Computed properties of CdZn4S2Se3 (I-4m2)

The starting structure is that of CdZn4Se5 (I-4m2), with 2/5 of the Se replaced by S in one ordered arrangement.

Method
We optimised the atoms and lattice with plane-wave PBEsol in VASP, keeping the symmetry. For comparison we relaxed it with the hybrid HSE06 (VASP) and the machine-learned potential PET-OMat-S.

Computing times, on virtual CPUs of a shared Intel Xeon server
Method | k-points | One run
PBEsol (VASP) | 7×7×7 | 4.4 min on 1 CPU
r2SCAN (VASP) | 7×7×7 | 2.4 min on 8 CPUs
r2SCAN-L (VASP) | 7×7×7 | 2.2 min on 4 CPUs
RS-DDH (VASP) | 4×4×4 | 7.4 min on 16 CPUs
HSE06 (VASP) | 4×4×4 | 12 min on 16 CPUs
PET-OMat-S | n/a | under 1 s on 1 CPU
One run is the wall time to compute the 10-atom cell from scratch, at fixed geometry with those k-points, plus any analysis of its bands, orbitals and charges, which differs between methods. One run of RS-DDH (VASP) leaves out the run for its permittivity. Semilocal runs correct the energies, forces and stresses of HSE06 (VASP) for a coarse k-mesh, and a single run's time leaves them out.

The formation energy's elemental references include the S8 molecule. The HSE06 k-mesh is coarse, which can put its gap about 0.05 eV off.

Structure
data_CdZn4S2Se3
_symmetry_space_group_name_H-M 'I-4m2'
_symmetry_Int_Tables_number 119
_cell_length_a 3.955
_cell_length_b 3.955
_cell_length_c 28.281
_cell_angle_alpha 90
_cell_angle_beta 90
_cell_angle_gamma 90
loop_
_atom_site_label
_atom_site_fract_x
_atom_site_fract_y
_atom_site_fract_z
S1 0.5 0 0.1549
Zn1 0 0 0.1099
Zn2 0 0 0.3002
Se1 0 0.5 0.25
Se2 0 0.5 0.06
Cd1 0 0 0.5

Zn has 2 S at 2.35 and 2 Se at 2.43 Å; Cd has 4 Se at 2.61 Å.

Stability
At 0 K, PBEsol finds no imaginary vibration at the zone centre.

Properties
Property | Method and value
Band gap (eV) | PBEsol gives 1.19, HSE06 gives 2.29
Formation energy (eV/atom) | PBEsol gives −0.681, HSE06 gives −0.854, PET-OMat-S gives −0.714
Volume per atom (Å³) | PBEsol gives 22.12, HSE06 gives 22.86, PET-OMat-S gives 23.32
Bulk modulus (GPa) | PBEsol gives 67, PET-OMat-S gives 58
Harmonic-mean electron mass (m_e) | PBEsol gives 0.109
Harmonic-mean hole mass (m_e) | PBEsol gives 0.26

In PBEsol the gap is direct; the valence edge is mainly Se p.